Relaxed structures: Sn6GeSi5

In Sn6GeSi5, one Si atom in 10 (site 3 of 5) was replaced by Al, Ga or Sb. All runs used one cell of 24 atoms, in which the atoms and the lattice relaxed.

Sn6GeSi5 (Pm), relaxed in HSE06:
{"group": "Pm", "cell": {"a": 7.374, "b": 4.248, "c": 10.44, "beta": 90.22}, "sites": [["Ge", "1b", 0.1673, 0.5, 0.1512], ["Si", "1a", 0.667, 0, 0.1511], ["Si", "1a", 0.679, 0, 0.9265], ["Si", "1b", 0.1499, 0.5, 0.9202], ["Si", "1b", 0.5069, 0.5, 0.4922], ["Si", "1b", 0.8295, 0.5, 0.8572], ["Sn", "1a", 0.3342, 0, 0.8451], ["Sn", "1a", 0.3508, 0, 0.5767], ["Sn", "1a", 0.995, 0, 0.2343], ["Sn", "1a", 0.9959, 0, 0.5002], ["Sn", "1b", 0.5069, 0.5, 0.2396], ["Sn", "1b", 0.8175, 0.5, 0.6058]]}

Sn6GeSi5 (Pm), relaxed in HISS:
{"group": "Pm", "cell": {"a": 7.334, "b": 4.225, "c": 10.379, "beta": 90.21}, "sites": [["Ge", "1a", 0.1672, 0, 0.1515], ["Si", "1a", 0.1505, 0, 0.9204], ["Si", "1a", 0.5066, 0, 0.4924], ["Si", "1a", 0.8297, 0, 0.8567], ["Si", "1b", 0.6669, 0.5, 0.1514], ["Si", "1b", 0.6788, 0.5, 0.9263], ["Sn", "1a", 0.5064, 0, 0.2398], ["Sn", "1a", 0.8178, 0, 0.6051], ["Sn", "1b", 0.3342, 0.5, 0.8451], ["Sn", "1b", 0.3504, 0.5, 0.5769], ["Sn", "1b", 0.9952, 0.5, 0.2344], ["Sn", "1b", 0.9961, 0.5, 0.5001]]}

Al substituting for Si (site 3 of 5) in Sn6GeSi5 (Pm), 1 in 10, relaxed in r2SCAN:
24
Lattice="0 8.5 0 -7.4117 -4.25 -0.0299 0.0421 4.25 10.5052" pbc="T T T"
Si -6.308 -2.088 0.844
Al -2.334 0 0.785
Si -6.308 2.088 0.844
Si -2.353 4.25 0.785
Sn -4.909 0 1.548
Si -1.244 2.175 1.488
Si -1.244 6.325 1.488
Sn -4.937 4.25 1.585
Sn -1.334 2.164 4.119
Sn -1.334 6.336 4.119
Sn -4.791 0 4.353
Sn -4.792 4.25 4.405
Sn -7.376 0 5.291
Si -3.643 2.11 5.311
Si -3.643 6.39 5.311
Sn -0.015 8.5 5.262
Sn -3.634 2.117 7.954
Sn -3.634 6.383 7.954
Sn -0.026 4.25 8.086
Sn -0.011 8.5 8.054
Ge -6.139 2.124 8.927
Si -2.477 4.25 8.862
Ge -6.139 6.376 8.927
Si -2.441 8.5 8.928

Al substituting for Si (site 3 of 5) in Sn6GeSi5 (Pm), 1 in 10, relaxed in PBEsol:
24
Lattice="0 8.4693 0 -7.385 -4.2346 -0.0312 0.044 4.2346 10.4691" pbc="T T T"
Si -6.283 -2.079 0.847
Al -2.314 0 0.79
Si -6.283 2.079 0.847
Si -2.346 4.235 0.784
Sn -4.882 0 1.535
Si -1.239 2.171 1.477
Si -1.239 6.298 1.477
Sn -4.919 4.235 1.577
Sn -1.329 2.163 4.097
Sn -1.329 6.307 4.097
Sn -4.768 0 4.331
Sn -4.774 4.235 4.389
Sn -0.02 8.469 5.24
Sn -7.343 0 5.278
Si -3.627 2.102 5.293
Si -3.627 6.367 5.293
Sn -3.621 2.107 7.924
Sn -3.621 6.362 7.924
Sn -0.011 8.469 8.025
Sn -0.034 4.235 8.066
Si -2.478 4.235 8.838
Ge -6.114 2.116 8.897
Ge -6.114 6.354 8.897
Si -2.433 8.469 8.897

Al substituting for Si (site 3 of 5) in Sn6GeSi5 (Pm), 1 in 10, relaxed in HSE06:
24
Lattice="0 8.4836 0 -7.4048 -4.2418 -0.0304 0.0428 4.2418 10.497" pbc="T T T"
Si -6.3 -2.085 0.846
Al -2.334 0 0.784
Si -6.3 2.085 0.846
Si -2.353 4.242 0.785
Sn -4.907 0 1.549
Si -1.243 2.171 1.487
Si -1.243 6.313 1.487
Sn -4.932 4.242 1.583
Sn -1.336 2.161 4.112
Sn -1.336 6.322 4.112
Sn -4.785 0 4.347
Sn -4.788 4.242 4.399
Sn -7.364 0 5.289
Si -3.639 2.107 5.308
Si -3.639 6.377 5.308
Sn -0.014 8.484 5.261
Sn -3.629 2.113 7.947
Sn -3.629 6.37 7.947
Sn -0.012 8.484 8.048
Sn -0.027 4.242 8.08
Ge -6.13 2.12 8.918
Si -2.473 4.242 8.853
Ge -6.13 6.363 8.918
Si -2.438 8.484 8.919

Al substituting for Si (site 3 of 5) in Sn6GeSi5 (Pm), 1 in 10, relaxed in HISS:
24
Lattice="0 8.4405 0 -7.3665 -4.2203 -0.031 0.0437 4.2203 10.4372" pbc="T T T"
Si -6.264 -2.077 0.837
Al -2.325 0 0.779
Si -6.264 2.077 0.837
Si -2.343 4.22 0.781
Sn -4.888 0 1.544
Si -1.234 2.161 1.485
Si -1.234 6.279 1.485
Sn -4.905 4.22 1.576
Sn -1.327 2.15 4.095
Sn -1.327 6.291 4.095
Sn -4.758 0 4.323
Sn -4.767 4.22 4.372
Sn -0.012 8.441 5.234
Sn -7.322 0 5.257
Si -3.622 2.098 5.276
Si -3.622 6.342 5.276
Sn -3.613 2.103 7.9
Sn -3.613 6.338 7.9
Sn -0.021 4.22 8.031
Sn -0.009 8.441 8.002
Si -2.458 4.22 8.794
Ge -6.099 2.11 8.862
Ge -6.099 6.331 8.862
Si -2.426 8.441 8.863

Ga substituting for Si (site 3 of 5) in Sn6GeSi5 (Pm), 1 in 10, relaxed in r2SCAN:
24
Lattice="0 8.4792 0 -7.4008 -4.2396 -0.0283 0.0399 4.2396 10.5036" pbc="T T T"
Si -6.302 -2.088 0.841
Ga -2.335 0 0.78
Si -6.302 2.088 0.841
Si -2.352 4.24 0.783
Si -1.254 2.145 1.483
Si -1.254 6.334 1.483
Sn -4.89 0 1.551
Sn -4.929 4.24 1.584
Sn -1.337 2.152 4.113
Sn -1.337 6.327 4.113
Sn -4.782 0 4.357
Sn -4.786 4.24 4.403
Sn -7.37 0 5.281
Si -3.636 2.108 5.316
Si -3.636 6.371 5.316
Sn -0.014 8.479 5.263
Sn -3.627 2.118 7.96
Sn -3.627 6.361 7.96
Sn -0.027 4.24 8.077
Sn -0.013 8.479 8.053
Ge -6.129 2.118 8.926
Si -2.463 4.24 8.889
Ge -6.129 6.361 8.926
Si -2.44 8.479 8.928

Ga substituting for Si (site 3 of 5) in Sn6GeSi5 (Pm), 1 in 10, relaxed in PBEsol:
24
Lattice="0 8.4464 0 -7.3738 -4.2232 -0.0292 0.0412 4.2232 10.4704" pbc="T T T"
Si -6.278 -2.077 0.845
Ga -2.319 0 0.784
Si -6.278 2.077 0.845
Si -2.344 4.223 0.784
Sn -4.863 0 1.54
Si -1.251 2.138 1.472
Si -1.251 6.308 1.472
Sn -4.911 4.223 1.577
Sn -1.333 2.15 4.091
Sn -1.333 6.297 4.091
Sn -4.759 0 4.337
Sn -4.768 4.223 4.387
Sn -0.019 8.446 5.244
Sn -7.338 0 5.268
Si -3.62 2.1 5.301
Si -3.62 6.347 5.301
Sn -3.612 2.109 7.932
Sn -3.612 6.337 7.932
Sn -0.014 8.446 8.026
Sn -0.033 4.223 8.056
Ge -6.104 2.109 8.899
Si -2.461 4.223 8.867
Ge -6.104 6.337 8.899
Si -2.433 8.446 8.9

Ga substituting for Si (site 3 of 5) in Sn6GeSi5 (Pm), 1 in 10, relaxed in HSE06:
24
Lattice="0 8.4678 0 -7.3961 -4.2339 -0.0294 0.0414 4.2339 10.4959" pbc="T T T"
Si -6.295 -2.085 0.843
Ga -2.335 0 0.78
Si -6.295 2.085 0.843
Si -2.352 4.234 0.784
Si -1.251 2.148 1.484
Si -1.251 6.32 1.484
Sn -4.892 0 1.552
Sn -4.925 4.234 1.583
Sn -1.338 2.152 4.108
Sn -1.338 6.316 4.108
Sn -4.778 0 4.352
Sn -4.783 4.234 4.397
Sn -7.361 0 5.282
Si -3.634 2.105 5.312
Si -3.634 6.363 5.312
Sn -0.013 8.468 5.262
Sn -3.622 2.114 7.951
Sn -3.622 6.353 7.951
Sn -0.013 8.468 8.047
Sn -0.026 4.234 8.072
Ge -6.122 2.116 8.917
Si -2.462 4.234 8.873
Ge -6.122 6.352 8.917
Si -2.437 8.468 8.918

Ga substituting for Si (site 3 of 5) in Sn6GeSi5 (Pm), 1 in 10, relaxed in HISS:
24
Lattice="0 8.4214 0 -7.3562 -4.2107 -0.0298 0.042 4.2107 10.4354" pbc="T T T"
Si -6.256 -2.076 0.834
Ga -2.327 0 0.776
Si -6.256 2.076 0.834
Si -2.34 4.211 0.779
Sn -4.868 0 1.549
Si -1.243 2.133 1.48
Si -1.243 6.289 1.48
Sn -4.896 4.211 1.574
Sn -1.331 2.135 4.089
Sn -1.331 6.287 4.089
Sn -4.758 0 4.33
Sn -4.756 4.211 4.368
Sn -7.326 0 5.249
Sn -0.006 8.421 5.234
Si -3.616 2.093 5.28
Si -3.616 6.328 5.28
Sn -3.604 2.103 7.904
Sn -3.604 6.318 7.904
Sn -0.022 4.211 8.024
Sn -0.01 8.421 8
Si -2.446 4.211 8.82
Ge -6.088 2.105 8.86
Ge -6.088 6.317 8.86
Si -2.423 8.421 8.862

Sb substituting for Si (site 3 of 5) in Sn6GeSi5 (Pm), 1 in 10, relaxed in r2SCAN:
24
Lattice="0 8.6803 0 -7.4403 -4.3401 -0.0016 0.0024 4.3401 10.4561" pbc="T T T"
Si -2.371 4.34 0.747
Si -6.333 -2.161 0.819
Si -6.333 2.161 0.819
Sb -2.372 0 0.878
Si -1.198 2.377 1.517
Si -1.198 6.303 1.517
Sn -4.958 4.34 1.59
Sn -5.148 0 1.683
Sn -1.333 2.216 4.144
Sn -1.333 6.464 4.144
Sn -4.828 4.34 4.412
Sn -4.823 0 4.467
Sn -0.04 8.68 5.165
Si -3.666 2.18 5.283
Sn -0.008 4.34 5.291
Si -3.666 6.5 5.283
Sn -3.676 2.152 7.937
Sn -3.676 6.529 7.937
Sn -0.041 8.68 7.969
Sn -0.009 4.34 8.063
Si -2.491 4.34 8.757
Ge -6.204 2.195 8.863
Ge -6.204 6.485 8.863
Si -2.469 8.68 8.853

Sb substituting for Si (site 3 of 5) in Sn6GeSi5 (Pm), 1 in 10, relaxed in PBEsol:
24
Lattice="0 8.6474 0 -7.4138 -4.3237 -0.0021 0.003 4.3237 10.4181" pbc="T T T"
Si -2.366 4.324 0.743
Si -6.309 -2.159 0.817
Si -6.309 2.159 0.817
Sb -2.369 0 0.886
Si -1.194 2.363 1.505
Si -1.194 6.284 1.505
Sn -4.937 4.324 1.583
Sn -5.141 0 1.687
Sn -1.328 2.21 4.12
Sn -1.328 6.437 4.12
Sn -4.809 4.324 4.397
Sn -4.802 0 4.459
Sn -0.043 8.647 5.141
Si -3.648 2.174 5.265
Sn -0.01 4.324 5.279
Si -3.648 6.474 5.265
Sn -3.659 2.144 7.906
Sn -3.659 6.504 7.906
Sn -0.042 8.647 7.936
Sn -0.009 4.324 8.045
Si -2.484 4.324 8.73
Ge -6.176 2.189 8.826
Ge -6.176 6.458 8.826
Si -2.462 8.647 8.817

Sb substituting for Si (site 3 of 5) in Sn6GeSi5 (Pm), 1 in 10, relaxed in HSE06:
24
Lattice="0 8.6741 0 -7.425 -4.337 -0.0003 0.0005 4.337 10.4362" pbc="T T T"
Si -2.369 4.337 0.749
Si -6.316 -2.16 0.822
Si -6.316 2.16 0.822
Sb -2.364 0 0.877
Si -1.2 2.37 1.513
Si -1.2 6.304 1.513
Sn -4.948 4.337 1.592
Sn -5.133 0 1.68
Sn -1.331 2.214 4.136
Sn -1.331 6.46 4.136
Sn -4.821 4.337 4.407
Sn -4.813 0 4.458
Sn -0.044 8.674 5.155
Si -3.66 2.178 5.274
Sn -0.01 4.337 5.276
Si -3.66 6.496 5.274
Sn -3.668 2.151 7.923
Sn -3.668 6.523 7.923
Sn -0.01 4.337 8.044
Sn -0.043 8.674 7.954
Si -2.486 4.337 8.742
Ge -6.192 2.193 8.845
Ge -6.192 6.481 8.845
Si -2.467 8.674 8.836

Sb substituting for Si (site 3 of 5) in Sn6GeSi5 (Pm), 1 in 10, relaxed in HISS:
24
Lattice="0 8.6227 0 -7.379 -4.3114 0.0007 -0.0008 4.3114 10.3732" pbc="T T T"
Si -2.356 4.311 0.749
Si -6.273 -2.148 0.818
Si -6.273 2.148 0.818
Sb -2.347 0 0.866
Si -1.192 2.353 1.513
Si -1.192 6.269 1.513
Sn -4.917 4.311 1.583
Sn -5.093 0 1.665
Sn -1.324 2.198 4.119
Sn -1.324 6.425 4.119
Sn -4.786 0 4.425
Sn -4.795 4.311 4.378
Sn -0.043 8.623 5.13
Si -3.643 2.165 5.241
Sn -0.01 4.311 5.24
Si -3.643 6.458 5.241
Sn -3.651 2.138 7.875
Sn -3.651 6.484 7.875
Sn -0.041 8.623 7.909
Sn -0.008 4.311 7.989
Si -2.47 4.311 8.684
Ge -6.156 2.178 8.791
Ge -6.156 6.445 8.791
Si -2.454 8.623 8.781
